Relaxed structures: V2MoSi

In V2MoSi, every Si atom was replaced by Ge, Sn or Pb. Each began in the structure of V2MoSi, and the atoms and the lattice relaxed within its symmetry.

V2MoSi (Ama2), relaxed in PBEsol (VASP):
{"group": "Ama2", "cell": {"a": 4.697, "b": 6.692, "c": 6.699}, "sites": [["Mo", "4b", 0.25, 0.1253, 0.3726], ["Si", "4b", 0.25, 0.2426, 0.749], ["V", "4a", 0, 0, 0.0001], ["V", "4b", 0.25, 0.373, 0.1225]]}

V2MoSn (Ama2), relaxed in PBEsol (VASP):
{"group": "Ama2", "cell": {"a": 4.938, "b": 6.98, "c": 7.05}, "sites": [["Mo", "4b", 0.25, 0.1227, 0.3703], ["Sn", "4b", 0.25, 0.2367, 0.7489], ["V", "4a", 0, 0, 0.0075], ["V", "4b", 0.25, 0.3677, 0.1174]]}

V2MoPb (Ama2), relaxed in PBEsol (VASP):
{"group": "Ama2", "cell": {"a": 4.994, "b": 7.032, "c": 7.169}, "sites": [["Mo", "4b", 0.25, 0.1213, 0.3688], ["Pb", "4b", 0.25, 0.2309, 0.7489], ["V", "4a", 0, 0, 0.0133], ["V", "4b", 0.25, 0.3632, 0.1132]]}

V2MoGe (Ama2), held on the lattice of V2MoSi, relaxed in r2SCAN (VASP):
{"group": "Ama2", "cell": {"a": 4.729, "b": 6.729, "c": 6.735}, "sites": [["Ge", "4b", 0.25, 0.2406, 0.7492], ["Mo", "4b", 0.25, 0.1249, 0.3721], ["V", "4a", 0, 0, 0.0013], ["V", "4b", 0.25, 0.3723, 0.1216]]}

V2MoGe (Ama2), held on the lattice of V2MoSi, relaxed in PBEsol (VASP):
{"group": "Ama2", "cell": {"a": 4.697, "b": 6.692, "c": 6.699}, "sites": [["Ge", "4b", 0.25, 0.2404, 0.7491], ["Mo", "4b", 0.25, 0.1246, 0.372], ["V", "4a", 0, 0, 0.0016], ["V", "4b", 0.25, 0.3723, 0.1215]]}
